Crystal record: SnSiGe3O9 (C2)

This crystal was derived from SnGe4O9 (C2) by replacing 25% of the Ge by Si in an ordered pattern.

How was it computed?
We optimised the atoms and lattice with plane-wave r2SCAN, keeping the symmetry. For comparison we relaxed it with the hybrid HSE06, PBEsol and the machine-learned potential MACE-MPA-0.

Computing times, on virtual CPUs of a shared AMD EPYC server
Method | k-points | One run
r2SCAN | 4×4×6 | 66 s on 1 CPU
PBEsol | 4×4×6 | 49 s on 1 CPU
r2SCAN (second run) | 4×4×6 | 44 s on 1 CPU
HSE06 | 3×3×4 | 87 s on 1 CPU
HISS | 3×3×4 | 2 min on 1 CPU
MACE-MPA-0 | n/a | under 1 s on 1 CPU
One run is the wall time to compute the 14-atom cell from scratch, at fixed geometry with those k-points, plus any analysis of its bands, orbitals and charges, which differs between methods. Semilocal runs correct the energies, forces and stresses of HSE06 and HISS for a coarse k-mesh, and a single run's time leaves them out.

The HSE06 k-mesh is coarse, which can put its gap about 0.05 eV off.

Where are the atoms?
Monoclinic, C2 (No. 5), with a = 7.306 Å, b = 11.373 Å, c = 4.544 Å, β = 114.1°
O 2a (0, 0.2560, 0), 4c (0.397, 0.3216, 0.151), 4c (0.374, 0.0932, 0.134), 4c (0.199, 0.4324, 0.494), 4c (0.288, 0.1936, 0.626)
Si 2a (0, 0.6970, 0)
Ge 2b (0, 0.5233, 1/2), 4c (0.221, 0.2961, 0.321)
Sn 2a (0, 0.9868, 0)

Si has 6 O at 1.75 to 1.86 Å; Ge has 4 O at 1.72 to 1.79 Å.

What is known of its stability?
At 0 K, r2SCAN finds no imaginary vibration at the zone centre, though PBEsol finds it unstable against strain.

What does the calculation predict?
Property | r2SCAN | HSE06 | PBEsol | MACE-MPA-0
Band gap (eV) | 3.81 | 4.61 | 3.35 | n/a
Formation energy (eV/atom) | −1.907 | −1.802 | −1.832 | −1.926
Volume per atom (Å³) | 12.31 | 12.34 | 12.25 | 12.76
Mean static permittivity | 17.2 | n/a | 19.4 | n/a
Harmonic-mean hole mass (m_e) | 2.67 | 2.52 | 2.41 | n/a
Long-wavelength refractive index | 1.91 | n/a | 2.00 | n/a

In r2SCAN the gap is indirect; the valence edge is mainly O p and Sn s.